Relaxed structures: NiFe

A uniaxial stress strained NiFe along [001]. Positive strain is tensile. Indices refer to the conventional cell of the ordered crystal (C2/m). On the cubic axes of the simpler crystal in which Fe and Ni aren't told apart, [001] is of the type <211>. The atoms and the rest of the lattice relaxed, so that the only stress is the imposed one.

NiFe (C2/m), -1.6% uniaxial strain along [001], spin-polarized, relaxed in PBE (VASP):
{"group": "C2/m", "cell": {"a": 8.366, "b": 2.536, "c": 4.322, "beta": 100.44}, "sites": [["Fe", "4i", 0.1231, 0, 0.3596], ["Ni", "4i", 0.1262, 0.5, 0.8657]]}

NiFe (C2/m), -0.8% uniaxial strain along [001], spin-polarized, relaxed in PBE (VASP):
{"group": "C2/m", "cell": {"a": 8.349, "b": 2.527, "c": 4.357, "beta": 100.23}, "sites": [["Fe", "4i", 0.1232, 0, 0.3595], ["Ni", "4i", 0.1262, 0.5, 0.8657]]}

NiFe (C2/m), +0.8% uniaxial strain along [001], spin-polarized, relaxed in PBE (VASP):
{"group": "C2/m", "cell": {"a": 8.315, "b": 2.511, "c": 4.428, "beta": 99.92}, "sites": [["Fe", "4i", 0.1233, 0, 0.3593], ["Ni", "4i", 0.1263, 0.5, 0.8657]]}

NiFe (C2/m), +1.6% uniaxial strain along [001], spin-polarized, relaxed in PBE (VASP):
{"group": "C2/m", "cell": {"a": 8.298, "b": 2.505, "c": 4.463, "beta": 99.78}, "sites": [["Fe", "4i", 0.1234, 0, 0.3592], ["Ni", "4i", 0.1263, 0.5, 0.8658]]}

NiFe (C2/m), +1.6% uniaxial strain along [001], other dimensions held, spin-polarized, relaxed in PBE (VASP):
{"group": "C2/m", "cell": {"a": 8.336, "b": 2.518, "c": 4.463, "beta": 100.22}, "sites": [["Fe", "4i", 0.1235, 0, 0.3591], ["Ni", "4i", 0.1263, 0.5, 0.8656]]}
